Triclinic K5Cr8O16 from first principles

The starting structure is that of Na5Ni8O16 (P-1), with Ni replaced by Cr, and Na replaced by K.

VASP relaxed the atoms and the lattice in PBE+U, with PBE PAW potentials (O, K_sv, Cr_pv), a 520 eV cutoff, Gaussian smearing of 0.05 eV, U = 3.7 eV on Cr d and 4×3×3 k-points along the computed cell's own vectors. r2SCAN was run once at that geometry, with no U, from the same starting spins. Its potential for Cr has the 3p shell in the core. The spins are collinear and spin–orbit coupling is left out, so no moment has an orbital part. An atom's moment is the part within a sphere round it, so the atoms' moments needn't add up to the cell's. In a test, such moments on V to Ni lay typically 0.2 to 0.4 μB from measured ordered moments. In a test, a search of spin orders like the one below ended with antiparallel spins for three in four known antiferromagnets, and with parallel ones for seven in eight ferromagnets.

Computing times, on virtual CPUs of a shared Intel Xeon server
Method | k-points | Work | Runs | Total CPU time
PBE+U (VASP) | 4×3×3 | 1 cell of 29 atoms, relaxed | 7 | 11 h
r2SCAN (VASP) | 4×3×3 | 1 cell of 29 atoms, fixed geometry | 1 | 1.9 h
A total includes any relaxation, mostly from another method's geometry, and further runs for band edges, spin states, other properties or references, whose cells and meshes can differ.

The atoms moved far, or the cell changed much in shape, as it relaxed. So its bonds may not be those of the starting structure. The PBE+U formation energy is against the pure elements, each relaxed by the same method but with no U on Cr. It includes the fitted corrections of Wang et al. (2021) that the Materials Project uses: −0.687 eV for each O and −1.999 eV for each Cr. In a test on known compounds, such values lay typically 0.05 eV per atom from measured enthalpies, and over 0.18 in one case of ten. It doesn't show whether the crystal is stable against other compounds.

The crystal is triclinic, P-1 (No. 2), with a = 6.035 Å, b = 7.509 Å, c = 9.071 Å, α = 76.8°, β = 83.5°, γ = 83.4°. These and the sites are of the conventional cell, and the computed one has 29 atoms.

Element | Site | Position | Spin moment in PBE+U (μB) | Spin moment in r2SCAN (μB)
O | 2i | 0.1457, 0.0958, 0.2309 | −0.06 | −0.04
O | 2i | 0.3514, 0.3844, 0.2675 | −0.07 | −0.04
O | 2i | 0.6100, 0.1459, 0.5107 | −0.06 | −0.05
O | 2i | 0.6610, 0.1045, 0.2257 | −0.05 | −0.03
O | 2i | 0.1495, 0.6173, 0.7238 | −0.08 | −0.05
O | 2i | 0.5967, 0.6400, 0.0199 | −0.10 | −0.05
O | 2i | 0.1032, 0.1317, 0.5162 | −0.07 | −0.06
O | 2i | 0.1026, 0.6389, 0.0198 | −0.07 | −0.04
K | 2i | 0.0895, 0.6840, 0.3024 | 0.00 | 0.00
K | 1h | 1/2, 1/2, 1/2 | 0.00 | 0.00
K | 1d | 1/2, 0, 0 | 0.00 | 0.00
K | 1a | 0, 0, 0 | 0.00 | 0.00
Cr | 2i | 0.3796, 0.1179, 0.3718 | 2.94 | 2.76
Cr | 2i | 0.6242, 0.3771, 0.1251 | 2.75 | 2.66
Cr | 2i | 0.8761, 0.1229, 0.3714 | 2.25 | 2.43
Cr | 2i | 0.1266, 0.3707, 0.1235 | 2.92 | 2.78

Property | Method and value
Net spin moment of the 29-atom cell | PBE+U gives 21.00 μB, r2SCAN gives 21.00 μB
Formation energy | PBE+U gives −2.170 eV/atom
Volume | PBE+U gives 13.65 Å³ per atom

In PBE+U the state given has parallel spins, and a gap at the computed k-points. Its spins started with sizes of 4 μB on Cr. The crystal was first relaxed from a start with parallel spins, and two other patterns of signs were then tried at that geometry. The first state is the one given. The nearest other had antiparallel spins that don't cancel, with a net moment of 3.00 μB for this cell, and lay 37 meV per atom of Cr above it. An order that wasn't tried may lie lower. The relaxation kept the symmetry of the atoms and their starting spins. Any distortions of under 0.02 Å were then averaged out.